Relaxed structures: YbPdPb

Films of YbPdPb with (10-10) faces were cut to different thicknesses. Each has the bulk's composition, and bare surfaces. The in-plane lattice was held at the bulk's, and all atoms relaxed.

YbPdPb (P-62m), relaxed in r2SCAN:
{"group": "P-62m", "cell": {"a": 7.897, "c": 3.779}, "sites": [["Pb", "3g", 0, 0.2717, 0.5], ["Pd", "1a", 0, 0, 0], ["Pd", "2d", "1/3", "2/3", 0.5], ["Yb", "3f", 0, 0.6025, 0]]}

YbPdPb (P-62m), relaxed in PBEsol:
{"group": "P-62m", "cell": {"a": 7.821, "c": 3.746}, "sites": [["Pb", "3g", 0, 0.2702, 0.5], ["Pd", "1a", 0, 0, 0], ["Pd", "2d", "1/3", "2/3", 0.5], ["Yb", "3f", 0, 0.6003, 0]]}

The (10-10) surface of YbPdPb (P-62m), 6.8 Å film, relaxed in r2SCAN:
9
Lattice="3.7791 0 0 0 7.8971 0 0 0 18.4149" pbc="T T F"
Yb 0 5.641 6.614
Pb 1.89 2.861 7.083
Pd 1.89 7.895 7.193
Yb 0 0.861 9.207
Pd 0 3.838 9.207
Pb 1.89 5.942 9.207
Pd 1.89 7.895 11.222
Pb 1.89 2.861 11.331
Yb 0 5.641 11.8

The (10-10) surface of YbPdPb (P-62m), 6.8 Å film, relaxed in PBEsol:
9
Lattice="3.7465 0 0 0 7.8209 0 0 0 18.4149" pbc="T T F"
Yb 0 5.616 6.611
Pb 1.873 2.836 7.116
Pd 1.873 7.819 7.198
Yb 0 0.823 9.207
Pd 0 3.783 9.207
Pb 1.873 5.866 9.207
Pd 1.873 7.819 11.217
Pb 1.873 2.836 11.299
Yb 0 5.616 11.804

The (10-10) surface of YbPdPb (P-62m), 13.5 Å film, relaxed in r2SCAN:
18
Lattice="3.7791 0 0 0 7.8971 0 0 0 25.1878" pbc="T T F"
Yb 0 5.649 6.644
Pb 1.89 2.871 7.012
Pd 1.89 0.013 7.176
Pd 0 3.887 9.14
Yb 0 0.839 9.172
Pb 1.89 6.022 9.262
Pb 1.89 2.873 11.004
Pd 1.89 7.89 11.46
Yb 0 5.493 11.935
Yb 0 1.545 13.253
Pd 1.89 3.941 13.728
Pb 1.89 6.821 14.184
Pb 1.89 2.073 15.926
Yb 0 4.788 16.016
Pd 0 7.835 16.048
Pd 1.89 3.961 18.012
Pb 1.89 6.82 18.176
Yb 0 1.701 18.543

The (10-10) surface of YbPdPb (P-62m), 13.5 Å film, relaxed in PBEsol:
18
Lattice="3.7465 0 0 0 7.8209 0 0 0 25.1878" pbc="T T F"
Yb 0 5.626 6.677
Pb 1.873 2.84 7.065
Pd 1.873 0.014 7.221
Pd 0 3.839 9.15
Yb 0 0.805 9.221
Pb 1.873 5.947 9.294
Pb 1.873 2.856 11.004
Pd 1.873 7.814 11.473
Yb 0 5.454 11.955
Yb 0 1.543 13.233
Pd 1.873 3.903 13.715
Pb 1.873 6.767 14.183
Pb 1.873 2.036 15.894
Yb 0 4.715 15.967
Pd 0 7.749 16.038
Pd 1.873 3.925 17.967
Pb 1.873 6.75 18.122
Yb 0 1.716 18.511

The (10-10) surface of YbPdPb (P-62m), 20.3 Å film, relaxed in r2SCAN:
27
Lattice="3.7791 0 0 0 7.8971 0 0 0 31.9608" pbc="T T F"
Yb 0 5.664 6.607
Pb 1.89 2.883 6.986
Pd 1.89 0.025 7.138
Yb 0 0.846 9.139
Pd 0 3.898 9.116
Pb 1.89 6.034 9.225
Pb 1.89 2.866 10.977
Pd 1.89 7.892 11.43
Yb 0 5.486 11.891
Yb 0 1.561 13.251
Pd 1.89 3.934 13.707
Pb 1.89 6.819 14.125
Pb 1.89 2.123 15.98
Yb 0 4.74 15.98
Pd 0 7.879 15.98
Pb 1.89 6.819 17.836
Pd 1.89 3.934 18.253
Yb 0 1.561 18.71
Yb 0 5.486 20.07
Pd 1.89 7.892 20.531
Pb 1.89 2.866 20.984
Pb 1.89 6.034 22.736
Yb 0 0.846 22.822
Pd 0 3.898 22.845
Pd 1.89 0.025 24.823
Pb 1.89 2.883 24.975
Yb 0 5.664 25.354

The (10-10) surface of YbPdPb (P-62m), 20.3 Å film, relaxed in PBEsol:
27
Lattice="3.7465 0 0 0 7.8209 0 0 0 31.9608" pbc="T T F"
Yb 0 5.639 6.672
Pb 1.873 2.852 7.075
Pd 1.873 0.026 7.217
Yb 0 0.812 9.218
Pd 0 3.85 9.162
Pb 1.873 5.959 9.291
Pb 1.873 2.848 11.013
Pd 1.873 7.815 11.477
Yb 0 5.442 11.946
Yb 0 1.559 13.264
Pd 1.873 3.896 13.73
Pb 1.873 6.76 14.154
Pb 1.873 2.093 15.98
Yb 0 4.679 15.98
Pd 0 7.805 15.98
Pb 1.873 6.76 17.807
Pd 1.873 3.896 18.231
Yb 0 1.559 18.697
Yb 0 5.442 20.015
Pd 1.873 7.815 20.484
Pb 1.873 2.848 20.948
Yb 0 0.812 22.743
Pb 1.873 5.959 22.67
Pd 0 3.85 22.799
Pd 1.873 0.026 24.744
Pb 1.873 2.852 24.886
Yb 0 5.639 25.288
